Computed properties of Sc2MnNi3 (P63/mmc)

The starting structure is a calculated one from the Alexandria database (agm002354723).

How was it computed?
Structure relaxed by PBEsol in the program VASP. Relaxed separately: the machine-learned potential MACE-MPA-0.

Computing times, on virtual CPUs of a shared Intel Xeon server
Method | k-points | One run
PBEsol (VASP) | 8×8×4 | not given
SCAN+rVV10 (VASP) | 8×8×4 | not given
r2SCAN (VASP) | 8×8×4 | not given
MACE-MPA-0 | n/a | under 1 s on 1 CPU
PBEsol+DMFT (w2dynamics) | 8×8×4 | 11 min on 8 CPUs
One run is the wall time to compute the 12-atom cell from scratch, at fixed geometry with those k-points, plus any analysis of its bands, orbitals and charges, which differs between methods. DMFT's k-points and times are for primitive cells, which can have fewer atoms, and one run covers its bands and all the iterations of its loop.

The formation energy's elemental references include antiferromagnetic fcc Mn. The anisotropy is the energy with the spins across an axis, as a mean over such directions, less that with them along it. Here that axis is the crystal's main axis of symmetry. It is the spin-orbit part alone, with no dipolar or shape energy, for a perfectly ordered crystal at 0 K, from the magnetic force theorem on a finer k-mesh than the one listed (in the first method, 15×15×8). In tests on 17 metals, PBEsol gave the measured sign for 16, but came within a factor of two for only 10. The spins were started parallel, and another order may lie lower.

Where are the atoms?
The crystal is hexagonal (P63/mmc). Its primitive cell in POSCAR format:
Sc2MnNi3
1.0
4.909 0 0
-2.4545 4.2513 0
0 0 7.8121
Sc Mn Ni
4 2 6
Direct
0.3333 0.6667 0.0633
0.6667 0.3333 0.9367
0.6667 0.3333 0.5633
0.3333 0.6667 0.4367
0 0 0
0 0 0.5
0.8307 0.6614 0.25
0.1693 0.3386 0.75
0.1693 0.8307 0.75
0.8307 0.1693 0.25
0.3386 0.1693 0.25
0.6614 0.8307 0.75

What is known of its stability?
At 0 K, MACE-MPA-0 finds no imaginary vibration in a supercell of 48 atoms.

What does the calculation predict?
Property | Method and value
Formation energy (eV/atom) | PBEsol gives −0.415, MACE-MPA-0 gives −0.434
Spin moment per atom (μB) | PBEsol gives 0.47
Volume per atom (Å³) | PBEsol gives 13.59, MACE-MPA-0 gives 14.17
Magnetocrystalline anisotropy (positive for an easy axis), in meV/atom | PBEsol gives −0.096

It has no band gap in PBEsol, and the states at the Fermi level are mainly Ni d and Mn d. Dynamical mean-field theory (PBEsol+DMFT in w2dynamics; U = 6 eV and J = 0.76 eV on Mn d; U = 8.5 eV and J = 0.93 eV on Ni d) describes the paramagnet at 600 K. Such results depend on U and J. The paramagnet is a bad metal, in which d electrons of Mn scatter too strongly to form quasiparticles, so it has no mass enhancement. It has unscreened d moments of up to 2.7 μB.